Relaxed structures: NaSbSSe

One point defect at a time was put into NaSbSSe: Se-on-Na antisite; Sb interstitial; H interstitial. The perfect cell has 28 atoms. Its lattice was held, and the atoms relaxed.

A neutral Se-on-Na antisite in NaSbSSe (R3m), 28-atom cell, relaxed in PBE (VASP):
28
Lattice="6.0998 -1.1739 -6.9467 -2.0333 5.8695 -6.9467 4.0665 4.6956 6.9467" pbc="T T T"
S 4.171 4.805 -8.812
Na 4.016 2.384 -7.09
Na 6.137 5.953 -7.093
Na 2.066 5.885 -7.004
Se 8.116 7.223 -5.293
Se 3.95 -0.041 -5.123
Se 2.034 3.398 -5.058
Se 6.017 3.585 -5.141
Se 4.012 7.125 -5.005
Se 0.186 7.174 -5.003
Sb 2.058 1.137 -3.458
Sb 6.117 1.266 -3.488
Sb 4.037 4.616 -3.361
Sb 2.038 8.253 -3.446
Sb 6.076 8.353 -3.448
Sb 7.992 4.684 -3.294
Sb 0.027 4.694 -3.241
S 7.872 2.533 -1.99
S -0.142 2.428 -1.86
S 4.108 2.369 -1.901
S 1.977 5.706 -1.768
S 6.071 5.8 -1.847
S 4.391 9.301 -1.791
Na 1.955 3.401 -0.105
Na 6.01 3.542 -0.074
Na 4.062 7.011 -0.143
Se 2.357 10.002 -0.022
Se 4.06 4.657 1.939

A neutral Sb interstitial in NaSbSSe (R3m), 28-atom cell, relaxed in PBE (VASP):
29
Lattice="6.0998 -1.1739 -6.9467 -2.0333 5.8695 -6.9467 4.0665 4.6956 6.9467" pbc="T T T"
S 3.807 4.612 -8.772
Na 1.885 5.914 -7.077
Na 4.031 2.354 -6.999
Na 5.264 5.618 -6.472
Se 7.797 7.055 -5.314
Se -0.097 6.917 -5.161
Se 6.234 3.317 -5.129
Se 4.017 0.124 -4.992
Se 2.042 3.713 -4.852
Se 3.784 7.103 -4.873
Sb -0.262 4.676 -3.51
Sb 5.996 8.245 -3.456
Sb 1.901 8.497 -3.475
Sb 6.067 1.197 -3.384
Sb 1.951 1.268 -3.399
Sb 8.126 4.76 -3.426
Sb 4.272 4.6 -3.205
S -0.158 2.413 -1.879
S 8.077 2.629 -1.878
S 6.26 5.889 -1.901
S 3.874 9.4 -1.909
S 4.354 2.38 -1.774
Sb 1.054 6.5 -1.608
S 3.058 5.299 -1.084
Na 1.902 3.13 -0.094
Na 10.048 3.574 -0.118
Na 6.14 3.572 0.024
Na 4.249 7.46 0.046
Se 4.292 5.131 1.782

A neutral H interstitial in NaSbSSe (R3m), 28-atom cell, spin-polarized, relaxed in PBE (VASP):
{"group": "R3", "cell": {"a": 10.759, "c": 20.84}, "sites": [["H", "3a", 0, 0, 0.9422], ["Na", "3a", 0, 0, 0.2908], ["Na", "9b", 0.0521, 0.2603, 0.9587], ["Na", "9b", 0.1416, 0.7155, 0.2915], ["S", "3a", 0, 0, 0.0084], ["S", "9b", 0.049, 0.2322, 0.7091], ["S", "9b", 0.1444, 0.7128, 0.043], ["Sb", "3a", 0, 0, 0.7781], ["Sb", "9b", 0.0471, 0.2365, 0.4501], ["Sb", "9b", 0.1371, 0.7126, 0.7822], ["Se", "3a", 0, 0, 0.5285], ["Se", "9b", 0.0476, 0.2378, 0.1955], ["Se", "9b", 0.1291, 0.7054, 0.527]]}
